Relaxed structures: Co3NiCu3

Films of Co3NiCu3 with (100) faces were cut to different thicknesses. Each has the bulk's composition, and bare surfaces. The in-plane lattice was held at the bulk's, and all atoms relaxed.

Co3NiCu3 (I4mm), spin-polarized, relaxed in r2SCAN:
{"group": "I4mm", "cell": {"a": 2.493, "c": 24.937}, "sites": [["Co", "2a", 0, 0, 0.1416], ["Co", "2a", 0, 0, 0.5743], ["Co", "2a", 0, 0, 0.854], ["Cu", "2a", 0, 0, 0.0007], ["Cu", "2a", 0, 0, 0.4276], ["Cu", "2a", 0, 0, 0.715], ["Ni", "2a", 0, 0, 0.2868]]}

The (100) surface of Co3NiCu3 (I4mm), 3.7 Å film, spin-polarized, relaxed in PBEsol:
21
Lattice="24.5653 0 0 0 2.4799 0 0 0 15.4799" pbc="T T F"
Cu 5.194 1.24 6.48
Cu 12.345 1.24 6.521
Cu 22.781 1.24 6.505
Co 1.847 1.24 6.623
Co 15.749 1.24 6.629
Ni 19.422 1.24 6.589
Co 8.648 1.24 6.681
Co 3.494 0 7.74
Ni 6.87 0 7.74
Cu 10.561 0 7.74
Co 14.095 0 7.74
Cu 17.609 0 7.74
Co 21.063 0 7.74
Cu 24.552 0 7.74
Co 8.648 1.24 8.799
Co 1.847 1.24 8.857
Co 15.749 1.24 8.851
Ni 19.422 1.24 8.891
Cu 5.194 1.24 9
Cu 12.345 1.24 8.958
Cu 22.781 1.24 8.975

The (100) surface of Co3NiCu3 (I4mm), 3.7 Å film, spin-polarized, relaxed in r2SCAN:
21
Lattice="24.9372 0 0 0 2.4931 0 0 0 15.4799" pbc="T T F"
Cu 5.334 1.247 6.474
Cu 12.451 1.247 6.517
Cu 23.177 1.247 6.523
Co 1.926 1.247 6.629
Co 8.764 1.247 6.633
Co 15.933 1.247 6.641
Ni 19.704 1.247 6.596
Cu 0.034 0 7.74
Co 3.618 0 7.74
Ni 7.015 0 7.74
Cu 10.664 0 7.74
Co 14.22 0 7.74
Cu 17.847 0 7.74
Co 21.395 0 7.74
Co 8.764 1.247 8.847
Co 15.933 1.247 8.839
Co 1.926 1.247 8.851
Ni 19.704 1.247 8.883
Cu 5.334 1.247 9.006
Cu 12.451 1.247 8.963
Cu 23.177 1.247 8.957

The (100) surface of Co3NiCu3 (I4mm), 5.0 Å film, spin-polarized, relaxed in PBEsol:
28
Lattice="24.5653 0 0 0 2.4799 0 0 0 16.7198" pbc="T T F"
Co 15.456 1.24 6.422
Ni 19.732 1.24 6.37
Cu 5.256 1.24 6.471
Cu 17.611 0 6.645
Co 7.78 1.24 6.591
Co 2.741 1.24 6.707
Cu 9.888 0 6.902
Cu 0.602 0 6.989
Cu 12.011 1.24 7.396
Cu 23.028 1.24 7.48
Co 14.122 0 7.899
Co 20.906 0 8.005
Co 4.038 0 8.241
Ni 6.504 0 8.183
Co 16.32 1.24 8.479
Ni 18.787 1.24 8.536
Co 8.623 1.24 8.715
Co 1.839 1.24 8.821
Cu 10.745 0 9.24
Cu 24.294 0 9.324
Cu 12.884 1.24 9.73
Cu 22.171 1.24 9.818
Co 15.024 0 10.013
Co 20.063 0 10.129
Cu 5.329 1.24 10.075
Cu 17.539 0 10.249
Co 3.173 0 10.298
Ni 7.449 0 10.35

The (100) surface of Co3NiCu3 (I4mm), 5.0 Å film, spin-polarized, relaxed in r2SCAN:
28
Lattice="24.9372 0 0 0 2.4931 0 0 0 16.7198" pbc="T T F"
Cu 5.337 1.247 6.427
Co 15.687 1.247 6.403
Ni 20.006 1.247 6.381
Co 7.863 1.247 6.569
Cu 17.872 0 6.661
Co 2.795 1.247 6.686
Cu 10.036 0 6.894
Cu 0.611 0 7.001
Cu 12.182 1.247 7.393
Cu 23.406 1.247 7.509
Co 14.338 0 7.891
Co 21.248 0 7.991
Co 4.126 0 8.217
Ni 6.585 0 8.169
Co 16.595 1.247 8.503
Ni 19.053 1.247 8.551
Co 8.779 1.247 8.729
Co 1.869 1.247 8.829
Cu 10.937 0 9.211
Cu 24.651 0 9.327
Cu 13.079 1.247 9.719
Cu 22.504 1.247 9.826
Co 15.264 0 10.034
Cu 5.403 1.247 10.059
Co 20.331 0 10.151
Co 3.219 0 10.316
Ni 7.537 0 10.339
Cu 17.806 0 10.293

The (100) surface of Co3NiCu3 (I4mm), 6.2 Å film, spin-polarized, relaxed in PBEsol:
35
Lattice="24.5653 0 0 0 2.4799 0 0 0 17.9597" pbc="T T F"
Cu 5.217 1.24 6.517
Cu 12.358 1.24 6.536
Cu 22.742 1.24 6.543
Co 1.897 1.24 6.606
Co 15.689 1.24 6.632
Ni 19.413 1.24 6.624
Co 8.673 1.24 6.653
Cu 0.039 0 7.636
Co 3.483 0 7.747
Ni 6.981 0 7.7
Cu 10.518 0 7.667
Cu 17.555 0 7.662
Co 14.083 0 7.757
Co 21.037 0 7.789
Co 1.824 1.24 8.98
Cu 5.261 1.24 8.98
Co 8.669 1.24 8.98
Cu 12.265 1.24 8.98
Co 15.754 1.24 8.98
Ni 19.307 1.24 8.98
Cu 22.88 1.24 8.98
Co 3.483 0 10.213
Co 14.083 0 10.202
Co 21.037 0 10.17
Cu 0.039 0 10.323
Ni 6.981 0 10.259
Cu 10.518 0 10.293
Cu 17.555 0 10.298
Co 8.673 1.24 11.307
Co 15.689 1.24 11.328
Ni 19.413 1.24 11.336
Co 1.897 1.24 11.354
Cu 5.217 1.24 11.443
Cu 12.358 1.24 11.424
Cu 22.742 1.24 11.417

The (100) surface of Co3NiCu3 (I4mm), 6.2 Å film, spin-polarized, relaxed in r2SCAN:
35
Lattice="24.9372 0 0 0 2.4931 0 0 0 17.9597" pbc="T T F"
Cu 5.343 1.247 6.502
Cu 12.522 1.247 6.521
Cu 23.079 1.247 6.524
Co 8.78 1.247 6.645
Ni 19.715 1.247 6.6
Co 1.925 1.247 6.651
Co 15.922 1.247 6.66
Cu 10.672 0 7.646
Cu 24.931 0 7.637
Co 3.596 0 7.743
Ni 7.097 0 7.705
Cu 17.858 0 7.653
Co 14.244 0 7.762
Co 21.346 0 7.758
Co 1.802 1.247 8.98
Cu 5.381 1.247 8.98
Co 8.837 1.247 8.98
Cu 12.4 1.247 8.98
Co 16.05 1.247 8.98
Ni 19.61 1.247 8.98
Cu 23.199 1.247 8.98
Co 3.596 0 10.216
Co 14.244 0 10.198
Co 21.346 0 10.201
Ni 7.097 0 10.255
Cu 10.672 0 10.314
Cu 17.858 0 10.307
Cu 24.931 0 10.323
Co 1.925 1.247 11.309
Co 8.78 1.247 11.315
Co 15.922 1.247 11.299
Cu 12.522 1.247 11.439
Ni 19.715 1.247 11.359
Cu 23.079 1.247 11.435
Cu 5.343 1.247 11.457
